Relaxed structures: PdCrO4

Films of PdCrO4 were cut with (100) or (110) faces. Each has the bulk's composition, and bare surfaces. Indices refer to the conventional cell of the ordered crystal (I41md). On the tetragonal axes of the simpler crystal in which Cr and Pd aren't told apart, (100) is of the type {110} and (110) is of the type {100}. The in-plane lattice was held at the bulk's, and all atoms relaxed.

The (100) surface of PdCrO4 (I41md), 9.5 Å film, spin-polarized, relaxed in r2SCAN:
36
Lattice="6.3168 0 0 0 6.0117 0 0 0 21.8201" pbc="T T F"
O 3.158 5.883 6.521
O 3.158 3.12 6.568
O 1.172 1.373 7.546
O 5.145 1.373 7.546
Cr 3.158 4.5 7.501
Pd 0 2.996 7.607
O 1.206 4.608 7.571
O 5.111 4.608 7.571
Pd 3.158 1.467 7.765
Cr 0 5.981 7.93
O 3.158 5.887 8.929
O 3.158 3.05 8.993
O 0 0.051 9.636
O 0 2.935 9.706
Cr 0 1.545 10.91
O 1.9 1.523 10.91
O 4.417 1.523 10.91
Cr 3.158 2.949 10.91
O 1.953 4.42 10.91
O 4.364 4.42 10.91
Pd 0 4.473 10.91
Pd 3.158 5.978 10.91
O 0 2.935 12.114
O 0 0.051 12.184
O 3.158 3.05 12.828
O 3.158 5.887 12.891
Cr 0 5.981 13.89
Pd 3.158 1.467 14.055
Pd 0 2.996 14.213
O 1.206 4.608 14.249
O 5.111 4.608 14.249
O 1.172 1.373 14.274
O 5.145 1.373 14.274
Cr 3.158 4.5 14.319
O 3.158 3.12 15.252
O 3.158 5.883 15.299

The (100) surface of PdCrO4 (I41md), 9.5 Å film, spin-polarized, relaxed in PBEsol:
36
Lattice="6.3067 0 0 0 5.9685 0 0 0 21.8201" pbc="T T F"
O 3.153 5.823 6.524
O 3.153 3.111 6.574
O 1.144 1.339 7.514
O 5.163 1.339 7.514
Cr 3.153 4.474 7.539
Pd 0 2.962 7.601
O 1.204 4.574 7.6
O 5.103 4.574 7.6
Pd 3.153 1.461 7.751
Cr 0 5.944 7.927
O 3.153 5.837 8.928
O 3.153 3.049 8.983
O 0 0.085 9.626
O 0 2.889 9.723
Cr 0 1.545 10.91
O 1.896 1.535 10.91
O 4.41 1.535 10.91
Cr 3.153 2.939 10.91
O 1.954 4.379 10.91
O 4.352 4.379 10.91
Pd 0 4.453 10.91
Pd 3.153 5.937 10.91
O 0 2.889 12.097
O 0 0.085 12.194
O 3.153 3.049 12.837
O 3.153 5.837 12.893
Cr 0 5.944 13.893
Pd 3.153 1.461 14.069
Pd 0 2.962 14.219
O 1.204 4.574 14.22
O 5.103 4.574 14.22
O 1.144 1.339 14.306
O 5.163 1.339 14.306
Cr 3.153 4.474 14.281
O 3.153 3.111 15.247
O 3.153 5.823 15.296
